Monoclinic Ni13Co2 from first principles

This crystal was built from Fe13Co2 (C2/m) by replacing Fe by Ni.

Structure relaxed by r2SCAN in a DFT program. Relaxed separately: PBEsol and the machine-learned potential PET-OMat-S.

Computing times, on virtual CPUs of a shared AMD EPYC server
Method | k-points | One run
r2SCAN | 9×9×5 | 5.4 min on 6 CPUs
PBEsol | 9×9×5 | 3.3 min on 2 CPUs
PET-OMat-S | n/a | under 1 s on 1 CPU
One run is the wall time to compute the 15-atom cell from scratch, at fixed geometry with those k-points, plus any analysis of its bands, orbitals and charges, which differs between methods.

The cell's proportions changed by 41% as it relaxed. r2SCAN tends to overstate a metal's moments. The density of states is a broadened average over interpolated bands, and can be 20% or more from the value at the Fermi level itself. The spins were started parallel, and another order may lie lower.

The crystal is monoclinic (C2/m). Its primitive cell in extended XYZ format, in Å:
15
Lattice="5.2134 -1.7452 0.0012 5.2134 1.7452 0.0012 -1.7416 0 8.6858" pbc="T T T"
Ni 0 0 0
Ni 0.004 0 3.469
Ni 8.681 0 5.219
Ni 0.013 0 6.937
Ni 8.672 0 1.751
Ni 1.737 0 5.229
Ni 6.948 0 3.459
Ni 1.73 0 8.684
Ni 6.955 0 0.004
Ni 3.469 0 3.473
Ni 5.216 0 5.215
Ni 3.459 0 6.949
Ni 5.226 0 1.739
Co 1.742 0 1.735
Co 6.944 0 6.953

Property | r2SCAN | PBEsol | PET-OMat-S
Formation energy (eV/atom) | −0.007 | −0.006 | −0.005
Spin moment per atom (μB) | 0.89 | 0.77 | n/a
Volume per atom (Å³) | 10.54 | 10.39 | 10.77
Bulk modulus (GPa) | n/a | n/a | 199
Density of states within 0.4 eV of E_F (states/eV per atom) | 1.08 | 1.35 | n/a

It has no band gap in r2SCAN, and the states at the Fermi level are mainly Ni d.

At 0 K, PET-OMat-S finds no imaginary vibration in a supercell of 60 atoms.